Relaxed structures: CsKPt2O4

In CsKPt2O4, one Cs atom in 4 was replaced by Rb, Sr or Ba. All runs used one cell of 32 atoms, in which the atoms and the lattice relaxed.

CsKPt2O4 (Pm), relaxed in r2SCAN:
{"group": "Pm", "cell": {"a": 5.035, "b": 6.074, "c": 6.462, "beta": 112.92}, "sites": [["Cs", "1a", 0.0022, 0, 0.0042], ["K", "1b", 0.3892, 0.5, 0.7783], ["O", "2c", 0.5874, 0.2473, 0.1749], ["O", "2c", 0.7969, 0.2562, 0.5939], ["Pt", "1a", 0.695, 0, 0.39], ["Pt", "1b", 0.6902, 0.5, 0.3801]]}

CsKPt2O4 (started in Pm), relaxed in PBEsol (doubtful: it relaxed to a cell whose proportions differ from the given one's by over 8%):
{"group": "Amm2", "cell": {"a": 6.075, "b": 5.087, "c": 11.662}, "sites": [["Cs", "2a", 0, 0, 0.9956], ["K", "2b", 0.5, 0, 0.6117], ["O", "4c", 0.2475, 0, 0.4142], ["O", "4c", 0.2554, 0, 0.202], ["Pt", "2a", 0, 0, 0.3054], ["Pt", "2b", 0.5, 0, 0.31]]}

CsKPt2O4 (Pm), relaxed in HSE06:
{"group": "Pm", "cell": {"a": 5.189, "b": 6.048, "c": 6.471, "beta": 113.63}, "sites": [["Cs", "1a", 0.0042, 0, 0.0084], ["K", "1b", 0.3896, 0.5, 0.7793], ["O", "2c", 0.5877, 0.2484, 0.1755], ["O", "2c", 0.7959, 0.2543, 0.5916], ["Pt", "1a", 0.6937, 0, 0.3877], ["Pt", "1b", 0.6905, 0.5, 0.3809]]}

Rb substituting for Cs in CsKPt2O4 (Pm), 1 in 4, relaxed in r2SCAN:
32
Lattice="-6.0604 2.4746 5.9174 -6.0604 -2.4746 -5.9174 0 -7.4424 5.9254" pbc="T T T"
Rb -6.06 -2.493 -5.828
O -7.613 -2.593 -3.531
O -4.508 -2.593 -3.531
Pt -6.06 -2.564 -2.315
O -7.559 -2.519 -1.034
O -4.562 -2.519 -1.034
Cs -6.06 -5.075 -0.027
K -9.032 -2.436 1.314
K -3.088 -2.436 1.314
O -10.572 -5.136 2.419
O -1.549 -5.136 2.419
O -7.625 -4.826 2.399
O -4.496 -4.826 2.399
O -7.612 0.103 2.383
O -4.509 0.103 2.383
Pt -6.06 -4.839 3.606
Pt -6.06 0.161 3.6
Pt -9.092 -4.997 3.679
Pt -3.029 -4.997 3.679
Pt -9.091 0.027 3.659
Pt -3.03 0.027 3.659
O -10.615 -5.167 4.911
O -1.505 -5.167 4.911
O -7.555 -4.872 4.889
O -4.566 -4.872 4.889
O -7.562 0.181 4.88
O -4.559 0.181 4.88
Cs -6.06 -7.422 5.847
Cs -6.06 -2.349 5.911
K -8.999 -4.986 7.225
K -3.122 -4.986 7.225
Pt -6.06 -2.696 9.553

Rb substituting for Cs in CsKPt2O4 (Pm), 1 in 4, relaxed in PBEsol (doubtful: it relaxed to a cell whose proportions differ from the given one's by over 8%):
32
Lattice="-6.062 2.5075 5.8083 -6.062 -2.5075 -5.8083 0 -7.5263 5.8099" pbc="T T T"
Rb -6.062 -2.528 -5.75
O -7.607 -2.635 -3.472
O -4.517 -2.635 -3.472
Pt -6.062 -2.593 -2.262
O -7.564 -2.54 -0.996
O -4.56 -2.54 -0.996
Cs -6.062 -5.126 -0.051
K -9.037 -2.463 1.301
K -3.087 -2.463 1.301
O -7.621 -4.885 2.34
O -4.503 -4.885 2.34
O -7.612 0.089 2.322
O -4.512 0.089 2.322
O -10.58 -5.178 2.356
O -1.544 -5.178 2.356
Pt -6.062 -4.902 3.54
Pt -6.062 0.145 3.531
Pt -9.094 -5.047 3.607
Pt -3.03 -5.047 3.607
Pt -9.094 0.024 3.59
Pt -3.03 0.024 3.59
O -10.617 -5.202 4.831
O -1.507 -5.202 4.831
O -7.558 -4.933 4.812
O -4.566 -4.933 4.812
O -7.563 0.173 4.8
O -4.56 0.173 4.8
Cs -6.062 -7.51 5.705
Cs -6.062 -2.386 5.769
K -8.985 -5.035 7.104
K -3.139 -5.035 7.104
Pt -6.062 -2.695 9.375

Rb substituting for Cs in CsKPt2O4 (Pm), 1 in 4, relaxed in HSE06:
32
Lattice="-6.0224 2.5365 5.9351 -6.0224 -2.5365 -5.9351 0 -7.6809 5.9651" pbc="T T T"
Rb -6.022 -2.643 -5.843
O -7.56 -2.579 -3.459
O -4.485 -2.579 -3.459
Pt -6.022 -2.562 -2.249
O -7.511 -2.521 -0.981
O -4.534 -2.521 -0.981
Cs -6.022 -5.254 -0.08
K -8.584 -2.477 1.411
K -3.461 -2.477 1.411
O -7.559 0.045 2.307
O -4.486 0.045 2.307
O -7.571 -4.93 2.361
O -4.474 -4.93 2.361
O -10.506 -5.45 2.545
O -1.539 -5.45 2.545
Pt -6.022 0.088 3.538
Pt -6.022 -4.904 3.576
Pt -9.037 -5.165 3.698
Pt -3.008 -5.165 3.698
Pt -9.034 0.033 3.654
Pt -3.011 0.033 3.654
O -7.537 -4.917 4.83
O -4.508 -4.917 4.83
O -7.528 0.11 4.797
O -4.517 0.11 4.797
O -10.537 -5.39 5.012
O -1.508 -5.39 5.012
Cs -6.022 -7.552 5.819
Cs -6.022 -2.397 6
K -8.993 -5.188 7.248
K -3.051 -5.188 7.248
Pt -6.022 -2.905 9.69

Sr substituting for Cs in CsKPt2O4 (Pm), 1 in 4, relaxed in r2SCAN:
32
Lattice="-6.0281 2.4313 5.767 -6.0281 -2.4313 -5.767 0 -7.3363 5.7866" pbc="T T T"
Sr -6.028 -2.491 -5.59
O -7.583 -2.588 -3.581
O -4.473 -2.588 -3.581
Pt -6.028 -2.557 -2.328
O -7.507 -2.482 -1.034
O -4.549 -2.482 -1.034
Cs -6.028 -5.109 -0.084
K -8.9 -2.367 1.32
K -3.156 -2.367 1.32
O -7.616 -4.657 2.312
O -4.44 -4.657 2.312
O -7.566 0.24 2.327
O -4.49 0.24 2.327
O -10.513 -5.225 2.375
O -1.543 -5.225 2.375
Pt -6.028 -4.697 3.501
Pt -6.028 0.387 3.54
Pt -9.047 -5.026 3.623
Pt -3.009 -5.026 3.623
Pt -9.047 0.129 3.557
Pt -3.009 0.129 3.557
O -7.509 -4.787 4.789
O -4.547 -4.787 4.789
O -7.535 0.492 4.844
O -4.521 0.492 4.844
O -10.558 -5.485 4.882
O -1.498 -5.485 4.882
Cs -6.028 -7.303 5.666
Cs -6.028 -2.196 5.765
K -8.961 -4.921 7.023
K -3.095 -4.921 7.023
Pt -6.028 -2.953 9.347

Sr substituting for Cs in CsKPt2O4 (Pm), 1 in 4, relaxed in PBEsol (doubtful: it relaxed to a cell whose proportions differ from the given one's by over 8%):
32
Lattice="-6.0267 2.4545 5.6641 -6.0267 -2.4545 -5.6641 0 -7.3975 5.6797" pbc="T T T"
Sr -6.027 -2.517 -5.504
O -7.58 -2.64 -3.517
O -4.474 -2.64 -3.517
Pt -6.027 -2.59 -2.278
O -7.507 -2.502 -0.997
O -4.547 -2.502 -0.997
Cs -6.027 -5.144 -0.088
K -8.899 -2.39 1.309
K -3.154 -2.39 1.309
O -10.517 -5.242 2.314
O -1.536 -5.242 2.314
O -7.612 -4.67 2.266
O -4.441 -4.67 2.266
O -7.56 0.23 2.26
O -4.494 0.23 2.26
Pt -6.027 -4.735 3.445
Pt -9.044 0.121 3.489
Pt -3.01 0.121 3.489
Pt -6.027 0.384 3.467
Pt -9.045 -5.059 3.557
Pt -3.008 -5.059 3.557
O -7.506 -4.839 4.723
O -4.548 -4.839 4.723
O -10.549 -5.529 4.799
O -1.505 -5.529 4.799
O -7.537 0.499 4.754
O -4.517 0.499 4.754
Cs -6.027 -7.371 5.523
Cs -6.027 -2.22 5.631
K -8.924 -4.961 6.92
K -3.13 -4.961 6.92
Pt -6.027 -2.954 9.18

Sr substituting for Cs in CsKPt2O4 (Pm), 1 in 4, relaxed in HSE06:
32
Lattice="-6.0139 2.4743 5.7699 -6.0139 -2.4743 -5.7699 0 -7.4762 5.7938" pbc="T T T"
Sr -6.014 -2.54 -5.61
O -7.551 -2.628 -3.589
O -4.477 -2.628 -3.589
Pt -6.014 -2.579 -2.333
O -7.512 -2.497 -1.071
O -4.516 -2.497 -1.071
Cs -6.014 -5.177 -0.081
K -8.908 -2.417 1.323
K -3.12 -2.417 1.323
O -7.586 -4.707 2.306
O -4.442 -4.707 2.306
O -10.482 -5.313 2.422
O -1.546 -5.313 2.422
O -7.551 0.238 2.364
O -4.477 0.238 2.364
Pt -6.014 -4.794 3.5
Pt -9.025 -5.122 3.619
Pt -3.002 -5.122 3.619
Pt -9.024 0.131 3.551
Pt -3.004 0.131 3.551
Pt -6.014 0.354 3.567
O -7.516 -4.908 4.758
O -4.512 -4.908 4.758
O -10.532 -5.599 4.899
O -1.496 -5.599 4.899
O -7.517 0.465 4.858
O -4.511 0.465 4.858
Cs -6.014 -7.433 5.668
Cs -6.014 -2.263 5.764
K -8.997 -5.029 7.028
K -3.031 -5.029 7.028
Pt -6.014 -2.988 9.384

Ba substituting for Cs in CsKPt2O4 (Pm), 1 in 4, relaxed in r2SCAN:
32
Lattice="-6.0569 2.4774 5.8132 -6.0569 -2.4774 -5.8132 0 -7.4446 5.8189" pbc="T T T"
Ba -6.057 -2.523 -5.688
O -7.625 -2.681 -3.572
O -4.488 -2.681 -3.572
Pt -6.057 -2.615 -2.336
O -7.545 -2.526 -1.05
O -4.569 -2.526 -1.05
Cs -6.057 -5.139 -0.064
K -8.952 -2.448 1.319
K -3.162 -2.448 1.319
O -7.633 -4.729 2.341
O -4.481 -4.729 2.341
O -7.604 0.143 2.333
O -4.51 0.143 2.333
O -10.562 -5.173 2.386
O -1.551 -5.173 2.386
Pt -6.057 -4.787 3.538
Pt -6.057 0.28 3.544
Pt -9.085 -5.031 3.64
Pt -3.029 -5.031 3.64
Pt -9.088 0.067 3.578
Pt -3.026 0.067 3.578
O -7.541 -4.872 4.824
O -4.572 -4.872 4.824
O -7.569 0.384 4.844
O -4.545 0.384 4.844
O -10.602 -5.388 4.894
O -1.511 -5.388 4.894
Cs -6.057 -7.438 5.684
Cs -6.057 -2.268 5.792
K -8.931 -4.964 7.112
K -3.182 -4.964 7.112
Pt -6.057 -2.821 9.409

Ba substituting for Cs in CsKPt2O4 (Pm), 1 in 4, relaxed in PBEsol (doubtful: it relaxed to a cell whose proportions differ from the given one's by over 8%):
32
Lattice="-6.0545 2.495 5.7084 -6.0545 -2.495 -5.7084 0 -7.4937 5.7123" pbc="T T T"
Ba -6.054 -2.545 -5.596
O -7.621 -2.722 -3.51
O -4.487 -2.722 -3.51
Pt -6.054 -2.641 -2.288
O -7.542 -2.539 -1.013
O -4.567 -2.539 -1.013
Cs -6.054 -5.172 -0.072
K -8.942 -2.458 1.307
K -3.166 -2.458 1.307
O -10.565 -5.198 2.327
O -1.544 -5.198 2.327
O -7.629 -4.734 2.293
O -4.48 -4.734 2.293
O -7.596 0.141 2.271
O -4.513 0.141 2.271
Pt -6.054 -4.813 3.479
Pt -9.083 0.065 3.511
Pt -3.026 0.065 3.511
Pt -6.054 0.285 3.476
Pt -9.081 -5.063 3.573
Pt -3.028 -5.063 3.573
O -10.593 -5.44 4.811
O -1.516 -5.44 4.811
O -7.539 -4.913 4.753
O -4.57 -4.913 4.753
O -7.569 0.401 4.759
O -4.539 0.401 4.759
Cs -6.054 -7.49 5.546
Cs -6.054 -2.28 5.662
K -8.897 -5.001 7.003
K -3.212 -5.001 7.003
Pt -6.054 -2.838 9.24

Ba substituting for Cs in CsKPt2O4 (Pm), 1 in 4, relaxed in HSE06:
32
Lattice="-6.0453 2.5154 5.8212 -6.0453 -2.5154 -5.8212 0 -7.5579 5.8264" pbc="T T T"
Ba -6.045 -2.576 -5.704
O -7.597 -2.683 -3.583
O -4.494 -2.683 -3.583
Pt -6.045 -2.604 -2.344
O -7.551 -2.511 -1.089
O -4.54 -2.511 -1.089
Cs -6.045 -5.197 -0.082
K -8.955 -2.483 1.325
K -3.136 -2.483 1.325
O -7.607 -4.784 2.317
O -4.484 -4.784 2.317
O -10.538 -5.262 2.436
O -1.553 -5.262 2.436
O -7.59 0.141 2.393
O -4.5 0.141 2.393
Pt -6.045 -4.872 3.517
Pt -9.068 -5.121 3.629
Pt -3.023 -5.121 3.629
Pt -9.069 0.083 3.584
Pt -3.022 0.083 3.584
Pt -6.045 0.252 3.593
O -7.551 -4.974 4.773
O -4.539 -4.974 4.773
O -10.582 -5.498 4.913
O -1.508 -5.498 4.913
O -7.554 0.364 4.879
O -4.536 0.364 4.879
Cs -6.045 -7.529 5.707
Cs -6.045 -2.331 5.799
K -9.016 -5.055 7.097
K -3.074 -5.055 7.097
Pt -6.045 -2.867 9.452
